Relaxed structures: Hf2CN

In Hf2CN, every Hf atom was replaced by Ti or Zr. Each began in the structure of Hf2CN, and the atoms and the lattice relaxed within its symmetry.

Hf2CN (R-3m), relaxed in r2SCAN (our DFT code):
{"group": "R-3m", "cell": {"a": 3.242, "c": 15.898}, "sites": [["C", "3b", 0, 0, 0.5], ["Hf", "6c", 0, 0, 0.2486], ["N", "3a", 0, 0, 0]]}

Hf2CN (R-3m), relaxed in rev-vdW-DF2 (CP2K):
{"group": "R-3m", "cell": {"a": 3.224, "c": 15.815}, "sites": [["C", "3b", 0, 0, 0.5], ["Hf", "6c", 0, 0, 0.2484], ["N", "3a", 0, 0, 0]]}

Zr2CN (R-3m), relaxed in rev-vdW-DF2 (CP2K):
{"group": "R-3m", "cell": {"a": 3.279, "c": 16.071}, "sites": [["C", "3b", 0, 0, 0.5], ["N", "3a", 0, 0, 0], ["Zr", "6c", 0, 0, 0.2492]]}

Ti2CN (R-3m), held on the lattice of Hf2CN, relaxed in PBEsol (our DFT code):
{"group": "R-3m", "cell": {"a": 3.224, "c": 15.791}, "sites": [["C", "3b", 0, 0, 0.5], ["N", "3a", 0, 0, 0], ["Ti", "6c", 0, 0, 0.2485]]}
